Relaxed structures: CaGe2

In CaGe2, one Ca atom in 9 was replaced by Na, Ti or Cd. All runs used one cell of 27 atoms, in which the atoms and the lattice relaxed.

CaGe2 (P-3m1), relaxed in PBE (GPAW):
{"group": "P-3m1", "cell": {"a": 4.108, "c": 4.881}, "sites": [["Ca", "1a", 0, 0, 0], ["Ge", "2d", "1/3", "2/3", 0.5989]]}

Na substituting for Ca in CaGe2 (P-3m1), 1 in 9, relaxed in PBE (GPAW):
{"group": "R-3m", "cell": {"a": 12.235, "c": 14.907}, "sites": [["Ca", "6c", 0, 0, 0.3263], ["Ca", "18f", 0, 0.3319, 0], ["Ge", "18h", 0.1085, 0.5543, 0.8648], ["Ge", "18h", 0.1093, 0.2185, 0.5358], ["Ge", "18h", 0.1111, 0.5555, 0.5349], ["Na", "3a", 0, 0, 0]]}

Ti substituting for Ca in CaGe2 (P-3m1), 1 in 9, relaxed in PBE (GPAW):
27
Lattice="0.0917 7.151 4.7645 -6.1082 3.5266 -4.8083 -6.1472 -3.6549 4.7645" pbc="T T T"
Ge -7.421 2.754 -3.305
Ge -6.099 5.043 -3.305
Ge -4.203 2.422 -2.841
Ca -6.162 3.553 -0.023
Ca -8.288 -0.086 0.054
Ca -10.322 3.397 0.113
Ca -8.107 7.233 0.113
Ca -4.074 7.214 0.054
Ca -4.017 -0.067 0.214
Ca -1.955 3.505 0.214
Ge -8.166 2.315 1.938
Ge -10.192 5.88 1.926
Ge -6.092 5.908 1.938
Ge -6.193 -1.247 1.976
Ge -4.171 2.404 1.955
Ge -2.021 5.98 1.976
Ge -8.137 4.694 2.896
Ge -10.186 1.097 2.967
Ge -6.165 1.14 2.968
Ge -2.117 1.218 2.958
Ge -4.073 4.763 2.968
Ge -6.047 8.266 2.967
Ca -6.105 3.52 4.855
Ge -6.111 1.05 7.524
Ge -3.968 4.761 7.524
Ge -8.154 4.703 7.667
Ti -6.102 3.518 8.675

Cd substituting for Ca in CaGe2 (P-3m1), 1 in 9, relaxed in PBE (GPAW):
{"group": "R-3m", "cell": {"a": 12.075, "c": 15.202}, "sites": [["Ca", "6c", 0, 0, 0.3368], ["Ca", "18f", 0, 0.3252, 0], ["Cd", "3a", 0, 0, 0], ["Ge", "18h", 0.1079, 0.2158, 0.8634], ["Ge", "18h", 0.1088, 0.5544, 0.8741], ["Ge", "18h", 0.1092, 0.5546, 0.2003]]}
